LaPt2In2B (P4/mmm)

This crystal was built from LaCo2Ga2B (P4/mmm) by replacing Ga by In, then replacing Co by Pt.

How was it computed?
The DFT code relaxed the cell in r2SCAN, with the DFT code's soft PAW datasets, plane waves to 500 eV, Gaussian smearing of 0.1 eV. A copy was also relaxed with the hybrid HSE06, PBEsol and the machine-learned potential PET-OMat-S.

Computing times, on virtual CPUs of a shared Intel Xeon server
Method | k-points | One run
r2SCAN | 10×10×7 | 1.9 min on 1 CPU
PBEsol | 10×10×7 | 3.4 min on 1 CPU
r2SCAN (second run) | 10×10×7 | 83 s on 1 CPU
HSE06 | 8×8×6 | 4.1 min on 6 CPUs
PET-OMat-S | n/a | under 1 s on 1 CPU
One run is the wall time to compute the 6-atom cell from scratch, at fixed geometry with those k-points, plus any analysis of its bands, orbitals and charges, which differs between methods.

A machine-learned potential finds that this structure, once disturbed, distorts and gains at least 66 meV per atom. HSE06 tends to make a metal's bands too wide and its moments too large, so a GGA is often nearer to measurement. The density of states is a broadened average over interpolated bands, and can be 20% or more from the value at the Fermi level itself.

Where are the atoms?
Tetragonal, P4/mmm (No. 123), with a = 4.431 Å, c = 6.024 Å
B 1b (0, 0, 1/2)
Pt 2e (0, 1/2, 1/2)
In 2h (1/2, 1/2, 0.231)
La 1a (0, 0, 0)

What does the calculation predict?
Property | Method and value
Formation energy (eV/atom) | r2SCAN gives −0.560, HSE06 gives −0.599, PBEsol gives −0.481, PET-OMat-S gives −0.463
Volume per atom (Å³) | r2SCAN gives 19.72, HSE06 gives 19.61, PBEsol gives 19.24, PET-OMat-S gives 20.07
Bulk modulus (GPa) | PBEsol gives 127, PET-OMat-S gives 107
Density of states at E_F (states/eV per atom) | r2SCAN gives 0.57, HSE06 gives 0.47, PBEsol gives 0.61
Shear modulus (GPa) | PBEsol gives 50, PET-OMat-S gives 37
Debye temperature from elasticity (K) | PBEsol gives 265, PET-OMat-S gives 230
Highest phonon at Γ (cm⁻¹) | r2SCAN gives 372, HSE06 gives 386, PBEsol gives 350, PET-OMat-S gives 337

It has no band gap in r2SCAN. It has none in HSE06 either.

What is known of its stability?
At 0 K, r2SCAN finds it unstable, with imaginary vibration at the zone centre (down to 79i cm⁻¹).